Monoclinic Ba4AuPSeS from first principles

Ba4AuPSeS was modelled from Ba4AuPSe2 (P2/m) by making a 1 + 1 superlattice of Se and S (100) planes (on the ordered crystal's own axes).

Method
HSE06: hybrid DFT (VASP), gave the structure
r2SCAN: meta-GGA DFT (VASP), relaxed for itself
MACE-MPA-0: machine-learned potential, relaxed for itself
rSCAN: meta-GGA DFT (GPAW), at the HSE06 geometry

Computing times, on virtual CPUs of a shared Intel Xeon server
Method | k-points | One run
HSE06 (VASP) | 3×2×2 | not given
r2SCAN (VASP) | 5×3×3 | not given
rSCAN (GPAW) | 5×3×3 | 6.8 min on 2 CPUs
r2SCAN-L (VASP) | 5×3×3 | not given
M06 (VASP) | 3×2×2 | not given
MACE-MPA-0 | n/a | under 1 s on 1 CPU
One run is the wall time to compute the 8-atom cell from scratch, at fixed geometry with those k-points, plus any analysis of its bands, orbitals and charges, which differs between methods. Semilocal runs correct the energies, forces and stresses of HSE06 (VASP) for a coarse k-mesh, and a single run's time leaves them out.

The formation energy's elemental references include orthorhombic P and the S8 molecule. The HSE06 k-mesh is coarse, which can put its gap about 0.05 eV off.

Structure
data_Ba4AuPSeS
_symmetry_space_group_name_H-M 'P2/m'
_symmetry_Int_Tables_number 10
_cell_length_a 7.978
_cell_length_b 4.674
_cell_length_c 8.103
_cell_angle_alpha 90
_cell_angle_beta 108.86
_cell_angle_gamma 90
loop_
_atom_site_label
_atom_site_fract_x
_atom_site_fract_y
_atom_site_fract_z
P1 0.5 0.5 0
S1 0 0.5 0.5
Se1 0.5 0 0.5
Ba1 0.7403 0 0.2495
Ba2 0.2663 0.5 0.2606
Au1 0 0 0

Properties
Property | Method and value
Band gap (eV) | HSE06 gives 0.84, r2SCAN gives 0.46, rSCAN gives 0.45
Formation energy (eV/atom) | HSE06 gives −1.559, r2SCAN gives −1.666, MACE-MPA-0 gives −1.408
Volume per atom (Å³) | HSE06 gives 35.74, r2SCAN gives 35.71, MACE-MPA-0 gives 36.46
Bulk modulus (GPa) | MACE-MPA-0 gives 32
Harmonic-mean electron mass (m_e) | r2SCAN gives 0.909

In HSE06 the gap is indirect; the valence edge is mainly P p. M06 typically makes a semiconductor's gap 0.5 eV too wide. The hybrid M06 in the program VASP disagrees on the band gap, giving 1.48 eV.

Stability
At 0 K, MACE-MPA-0 finds no imaginary vibration in a supercell of 64 atoms.